Relaxed structures: HfSe2

Hydrostatic pressure was applied to HfSe2. The atoms and the lattice relaxed at each pressure.

HfSe2 (P-3m1), relaxed in vdW-DF-cx (VASP):
{"group": "P-3m1", "cell": {"a": 3.711, "c": 6.122}, "sites": [["Hf", "1a", 0, 0, 0], ["Se", "2d", "1/3", "2/3", 0.2588]]}

HfSe2 (P-3m1), at 1 GPa, relaxed in r2SCAN+D3(BJ) (our DFT code):
{"group": "P-3m1", "cell": {"a": 3.733, "c": 6.084}, "sites": [["Hf", "1a", 0, 0, 0], ["Se", "2d", "1/3", "2/3", 0.2564]]}

HfSe2 (P-3m1), at 1 GPa, relaxed in vdW-DF-cx (VASP):
{"group": "P-3m1", "cell": {"a": 3.691, "c": 6.013}, "sites": [["Hf", "1a", 0, 0, 0], ["Se", "2d", "1/3", "2/3", 0.2641]]}

HfSe2 (P-3m1), at 1 GPa, relaxed in r2SCAN+rVV10 (our DFT code):
{"group": "P-3m1", "cell": {"a": 3.734, "c": 6.084}, "sites": [["Hf", "1a", 0, 0, 0], ["Se", "2d", "1/3", "2/3", 0.2566]]}

HfSe2 (P-3m1), at 1 GPa, relaxed in LDA (SIESTA):
{"group": "P-3m1", "cell": {"a": 3.664, "c": 5.879}, "sites": [["Hf", "1a", 0, 0, 0], ["Se", "2d", "1/3", "2/3", 0.2673]]}

HfSe2 (P-3m1), at 2 GPa, relaxed in r2SCAN+D3(BJ) (our DFT code):
{"group": "P-3m1", "cell": {"a": 3.715, "c": 5.996}, "sites": [["Hf", "1a", 0, 0, 0], ["Se", "2d", "1/3", "2/3", 0.2605]]}

HfSe2 (P-3m1), at 2 GPa, relaxed in vdW-DF-cx (VASP):
{"group": "P-3m1", "cell": {"a": 3.673, "c": 5.935}, "sites": [["Hf", "1a", 0, 0, 0], ["Se", "2d", "1/3", "2/3", 0.2681]]}

HfSe2 (P-3m1), at 2 GPa, relaxed in r2SCAN+rVV10 (our DFT code):
{"group": "P-3m1", "cell": {"a": 3.716, "c": 5.998}, "sites": [["Hf", "1a", 0, 0, 0], ["Se", "2d", "1/3", "2/3", 0.2607]]}

HfSe2 (P-3m1), at 2 GPa, relaxed in LDA (SIESTA):
{"group": "P-3m1", "cell": {"a": 3.647, "c": 5.821}, "sites": [["Hf", "1a", 0, 0, 0], ["Se", "2d", "1/3", "2/3", 0.2706]]}

HfSe2 (P-3m1), at 3 GPa, relaxed in r2SCAN+D3(BJ) (our DFT code):
{"group": "P-3m1", "cell": {"a": 3.699, "c": 5.929}, "sites": [["Hf", "1a", 0, 0, 0], ["Se", "2d", "1/3", "2/3", 0.2638]]}

HfSe2 (P-3m1), at 3 GPa, relaxed in PBE+D3(BJ) (GPAW):
{"group": "P-3m1", "cell": {"a": 3.659, "c": 5.845}, "sites": [["Hf", "1a", 0, 0, 0], ["Se", "2d", "1/3", "2/3", 0.2734]]}

HfSe2 (P-3m1), at 3 GPa, relaxed in vdW-DF-cx (VASP):
{"group": "P-3m1", "cell": {"a": 3.655, "c": 5.873}, "sites": [["Hf", "1a", 0, 0, 0], ["Se", "2d", "1/3", "2/3", 0.2715]]}

HfSe2 (P-3m1), at 3 GPa, relaxed in r2SCAN+rVV10 (our DFT code):
{"group": "P-3m1", "cell": {"a": 3.7, "c": 5.931}, "sites": [["Hf", "1a", 0, 0, 0], ["Se", "2d", "1/3", "2/3", 0.264]]}

HfSe2 (P-3m1), at 3 GPa, relaxed in LDA (SIESTA):
{"group": "P-3m1", "cell": {"a": 3.629, "c": 5.771}, "sites": [["Hf", "1a", 0, 0, 0], ["Se", "2d", "1/3", "2/3", 0.2736]]}

HfSe2 (P-3m1), at 4 GPa, relaxed in r2SCAN+D3(BJ) (our DFT code):
{"group": "P-3m1", "cell": {"a": 3.683, "c": 5.873}, "sites": [["Hf", "1a", 0, 0, 0], ["Se", "2d", "1/3", "2/3", 0.2666]]}

HfSe2 (P-3m1), at 4 GPa, relaxed in vdW-DF-cx (VASP):
{"group": "P-3m1", "cell": {"a": 3.639, "c": 5.825}, "sites": [["Hf", "1a", 0, 0, 0], ["Se", "2d", "1/3", "2/3", 0.2743]]}

HfSe2 (P-3m1), at 4 GPa, relaxed in r2SCAN+rVV10 (our DFT code):
{"group": "P-3m1", "cell": {"a": 3.685, "c": 5.877}, "sites": [["Hf", "1a", 0, 0, 0], ["Se", "2d", "1/3", "2/3", 0.2667]]}

HfSe2 (P-3m1), at 4 GPa, relaxed in LDA (SIESTA):
{"group": "P-3m1", "cell": {"a": 3.612, "c": 5.735}, "sites": [["Hf", "1a", 0, 0, 0], ["Se", "2d", "1/3", "2/3", 0.276]]}
